Relaxed structures: Pb3Sn2HgTe6

In Pb3Sn2HgTe6, every Sn atom was replaced by Zn or Ge. Each began in the structure of Pb3Sn2HgTe6, and the atoms and the lattice relaxed within its symmetry.

Pb3Sn2HgTe6 (C2/m), relaxed in HSEsol:
{"group": "C2/m", "cell": {"a": 19.587, "b": 4.459, "c": 8.86, "beta": 103.29}, "sites": [["Hg", "2c", 0, 0, 0.5], ["Pb", "2a", 0, 0, 0], ["Pb", "4i", 0.1675, 0.5, 0.3337], ["Sn", "4i", 0.1656, 0.5, 0.8305], ["Te", "4i", 0.0024, 0.5, 0.7358], ["Te", "4i", 0.1659, 0, 0.5878], ["Te", "4i", 0.1681, 0, 0.0775]]}

Pb3Zn2HgTe6 (C2/m), unstable to distortion according to a learned potential, relaxed in HSEsol:
{"group": "C2/m", "cell": {"a": 18.876, "b": 4.304, "c": 8.66, "beta": 103.59}, "sites": [["Hg", "2c", 0, 0, 0.5], ["Pb", "2a", 0, 0, 0], ["Pb", "4i", 0.1648, 0.5, 0.3378], ["Te", "4i", 0.0164, 0.5, 0.7433], ["Te", "4i", 0.1693, 0, 0.6081], ["Te", "4i", 0.1748, 0, 0.0636], ["Zn", "4i", 0.1696, 0.5, 0.842]]}

Pb3Ge2HgTe6 (C2/m), unstable to distortion according to a learned potential, relaxed in r2SCAN:
{"group": "C2/m", "cell": {"a": 19.523, "b": 4.414, "c": 8.837, "beta": 102.82}, "sites": [["Ge", "4i", 0.1687, 0.5, 0.8327], ["Hg", "2c", 0, 0, 0.5], ["Pb", "2a", 0, 0, 0], ["Pb", "4i", 0.1665, 0.5, 0.3327], ["Te", "4i", 0.0094, 0.5, 0.7401], ["Te", "4i", 0.1688, 0, 0.6028], ["Te", "4i", 0.1713, 0, 0.0693]]}

Pb3Ge2HgTe6 (C2/m), unstable to distortion according to a learned potential, relaxed in HSEsol:
{"group": "C2/m", "cell": {"a": 19.197, "b": 4.354, "c": 8.712, "beta": 103.12}, "sites": [["Ge", "4i", 0.1686, 0.5, 0.8332], ["Hg", "2c", 0, 0, 0.5], ["Pb", "2a", 0, 0, 0], ["Pb", "4i", 0.1662, 0.5, 0.333], ["Te", "4i", 0.0087, 0.5, 0.7389], ["Te", "4i", 0.1672, 0, 0.6017], ["Te", "4i", 0.1717, 0, 0.0685]]}

Pb3Zn2HgTe6 (C2/m), held on the lattice of Pb3Sn2HgTe6, relaxed in PBEsol:
{"group": "C2/m", "cell": {"a": 19.591, "b": 4.471, "c": 8.865, "beta": 103.23}, "sites": [["Hg", "2c", 0, 0, 0.5], ["Pb", "2a", 0, 0, 0], ["Pb", "4i", 0.1728, 0.5, 0.3582], ["Te", "4i", 0.0059, 0.5, 0.7379], ["Te", "4i", 0.1638, 0, 0.5918], ["Te", "4i", 0.1719, 0, 0.0594], ["Zn", "4i", 0.1368, 0.5, 0.9012]]}

Pb3Zn2HgTe6 (C2/m), held on the lattice of Pb3Sn2HgTe6, relaxed in r2SCAN:
{"group": "C2/m", "cell": {"a": 19.907, "b": 4.522, "c": 8.997, "beta": 103.14}, "sites": [["Hg", "2c", 0, 0, 0.5], ["Pb", "2a", 0, 0, 0], ["Pb", "4i", 0.175, 0.5, 0.3552], ["Te", "4i", 0.0044, 0.5, 0.7378], ["Te", "4i", 0.1629, 0, 0.5802], ["Te", "4i", 0.1695, 0, 0.0509], ["Zn", "4i", 0.1307, 0.5, 0.906]]}

Pb3Zn2HgTe6 (C2/m), held on the lattice of Pb3Sn2HgTe6, relaxed in HSEsol:
{"group": "C2/m", "cell": {"a": 19.587, "b": 4.458, "c": 8.859, "beta": 103.28}, "sites": [["Hg", "2c", 0, 0, 0.5], ["Pb", "2a", 0, 0, 0], ["Pb", "4i", 0.1738, 0.5, 0.3564], ["Te", "4i", 0.0058, 0.5, 0.7362], ["Te", "4i", 0.1627, 0, 0.5858], ["Te", "4i", 0.1706, 0, 0.0564], ["Zn", "4i", 0.136, 0.5, 0.9004]]}
